Crystal record: SrSnC2N4 (P2/m)

SrSnC2N4 was derived from CaCN2 (R-3m) by making a 1 + 1 superlattice of Ca and Sr (10-10) planes, then replacing Ca by Sn.

Method
The geometry is from PBEsol (VASP, 520 eV cutoff) under symmetry constraints. Single-point runs followed with the hybrid HSE06@PBE (GPAW). Values from the machine-learned potential PET-OMat-S follow a separate relaxation.

A machine-learned potential finds that this structure, once disturbed, distorts and gains at least 28 meV per atom. The HSE06@PBE k-mesh misses a band edge, which was reached by a step of 0.68 eV along the PBEsol bands. The formation energy's elemental references include diamond-cubic C.

Properties
Property | Method and value
Band gap (eV) | PBEsol gives 1.33, HSE06@PBE gives 2.00
Formation energy (eV/atom) | PBEsol gives −0.379, PET-OMat-S gives −0.416
Volume per atom (Å³) | PBEsol gives 16.46, PET-OMat-S gives 17.21
Bulk modulus (GPa) | PBEsol gives 63, PET-OMat-S gives 51
Harmonic-mean electron mass (m_e) | PBEsol gives 0.961

In PBEsol the gap is indirect; the valence edge is mainly N p and Sn s.

Stability
At 0 K, PBEsol finds it unstable, with imaginary vibration at the zone centre (down to 112i cm⁻¹).

Structure
data_SrSnC2N4
_symmetry_space_group_name_H-M 'P2/m'
_symmetry_Int_Tables_number 10
_cell_length_a 5.51
_cell_length_b 3.902
_cell_length_c 6.708
_cell_angle_alpha 90
_cell_angle_beta 114.07
_cell_angle_gamma 90
loop_
_atom_site_label
_atom_site_fract_x
_atom_site_fract_y
_atom_site_fract_z
C1 0 0 0.5
C2 0.5 0.5 0
N1 0.1681 0 0.4214
N2 0.3342 0.5 0.0806
Sr1 0 0 0
Sn1 0.5 0.5 0.5

Computing times, on virtual CPUs of a shared server
Method | k-points | One run
PBEsol (VASP) | 7×5×4 | not given
HSE06@PBE (GPAW) | 4×3×2 | 2.8 min on 2 CPUs
PET-OMat-S | n/a | under 1 s on 1 CPU
One run is the wall time to compute the 8-atom cell from scratch, at fixed geometry with those k-points, plus any analysis of its bands, orbitals and charges, which differs between methods.